Relaxed structures: AgInI2

A uniaxial stress strained a sheet of AgInI2 along a shortest lattice vector. Positive strain is tensile. The atoms and the rest of the lattice relaxed, so that the only stress is the imposed one.

A sheet of AgInI2, relaxed in PBE (Quantum ESPRESSO):
8
Lattice="4.593 0 0 0 9.317 0 0 0 17.0166" pbc="T T F"
I 1.148 2.592 5.797
I 1.148 7.559 7.22
In 3.445 4.152 7.34
Ag 1.148 0.991 8.171
Ag 3.445 8.326 8.846
In 1.148 5.165 9.676
I 3.445 1.758 9.796
I 3.445 6.725 11.22

A sheet of AgInI2, -1.6% uniaxial strain along a shortest lattice vector, relaxed in PBE (Quantum ESPRESSO):
8
Lattice="4.5202 0 0 0 9.3291 0 0 0 17.0166" pbc="T T F"
I 1.13 2.573 5.763
I 1.13 7.559 7.211
In 3.39 4.157 7.322
Ag 1.13 0.985 8.142
Ag 3.39 8.344 8.874
In 1.13 5.172 9.694
I 3.39 1.77 9.805
I 3.39 6.756 11.253

A sheet of AgInI2, -0.8% uniaxial strain along a shortest lattice vector, relaxed in PBE (Quantum ESPRESSO) (doubtful):
8
Lattice="4.557 0 0 0 9.3359 0 0 0 17.0166" pbc="T T F"
I 1.139 2.587 5.784
I 1.139 7.571 7.216
In 3.418 4.157 7.336
Ag 1.139 0.986 8.158
Ag 3.418 8.35 8.859
In 1.139 5.179 9.68
I 3.418 1.765 9.801
I 3.418 6.749 11.232

A sheet of AgInI2, +0.8% uniaxial strain along a shortest lattice vector, relaxed in PBE (Quantum ESPRESSO):
8
Lattice="4.6305 0 0 0 9.3088 0 0 0 17.0166" pbc="T T F"
I 1.158 2.603 5.813
I 1.158 7.557 7.226
In 3.473 4.15 7.349
Ag 1.158 0.993 8.183
Ag 3.473 8.316 8.834
In 1.158 5.159 9.668
I 3.473 1.752 9.791
I 3.473 6.706 11.204

A sheet of AgInI2, +1.6% uniaxial strain along a shortest lattice vector, relaxed in PBE (Quantum ESPRESSO):
8
Lattice="4.6673 0 0 0 9.3076 0 0 0 17.0166" pbc="T T F"
I 1.167 2.614 5.828
I 1.167 7.561 7.232
In 3.5 4.148 7.358
Ag 1.167 0.995 8.193
Ag 3.5 8.312 8.823
In 1.167 5.16 9.659
I 3.5 1.747 9.785
I 3.5 6.694 11.189

A sheet of AgInI2, +1.6% uniaxial strain along a shortest lattice vector, other dimensions held, relaxed in PBE (Quantum ESPRESSO):
8
Lattice="4.6673 0 0 0 9.314 0 0 0 17.0166" pbc="T T F"
I 1.167 2.615 5.829
I 1.167 7.567 7.232
In 3.5 4.149 7.359
Ag 1.167 0.995 8.193
Ag 3.5 8.319 8.823
In 1.167 5.165 9.658
I 3.5 1.747 9.784
I 3.5 6.699 11.188
